Crystal record: SrEuAu4Sn4 (P4mm)

This crystal was derived from SrAu2Sn2 (P4/nmm) by making a 1 + 1 superlattice of Sr and La (001) planes, then replacing La by Eu.

Structure relaxed by PBEsol in the program VASP. Also run on that structure: LDA+U+SOC (VASP; U = 6 eV on Eu f). Relaxed separately: the machine-learned potential PET-OMat-S.

Computing times, on virtual CPUs of a shared AMD EPYC server
Method | k-points | One run
PBEsol (VASP) | 7×7×3 | 6.3 min on 16 CPUs
LDA+U+SOC (VASP) | 7×7×3 | 31 min on 12 CPUs
PET-OMat-S | n/a | under 1 s on 1 CPU
One run is the wall time to compute the 10-atom cell from scratch, at fixed geometry with those k-points, plus any analysis of its bands, orbitals and charges, which differs between methods.

PBEsol: Without U the 4f levels lie too near the Fermi level. LDA+U+SOC: An open 4f shell can settle in one of several states; the spins' axis needn't be the easy one; the orbital moments and any gap depend on which of an open shell's states the run finds, which needn't be the lowest. The density of states is a broadened average over interpolated bands, and can be 20% or more from the value at the Fermi level itself. The spins were started parallel, and another order may lie lower. A review of the runs doubts the density of states, as the k-mesh, or the interpolation on it, may be too coarse.

{"space_group": "P4mm (No. 99)", "abc_angstrom": [4.609, 4.609, 11.384], "angles": [90, 90, 90], "sites": [["Eu", "1b", 0.5, 0.5, 0.2355], ["Sr", "1a", 0, 0, 0.7611], ["Sn", "2c", 0, 0.5, 0.4981], ["Sn", "1b", 0.5, 0.5, 0.8716], ["Sn", "1a", 0, 0, 0.1313], ["Au", "2c", 0, 0.5, 0.0024], ["Au", "1b", 0.5, 0.5, 0.6383], ["Au", "1a", 0, 0, 0.3613]]}

Method | Formation energy (eV/atom) | Spin moment per atom (μB) | Volume per atom (Å³) | Density of states at E_F (states/eV per atom)
PBEsol | −0.592 | 0.69 | 24.18 | 0.90
LDA+U+SOC | n/a | 0.70 | n/a | 0.41
PET-OMat-S | −0.575 | n/a | 25.80 | n/a

It has no band gap in PBEsol, and the states at the Fermi level are mainly Eu f. With 9×9×4 k-points in place of 7×7×3, PBEsol gives a density of states at E_F of 0.76 states/eV per atom.

At 0 K, PET-OMat-S finds a vibration that is very soft or unstable.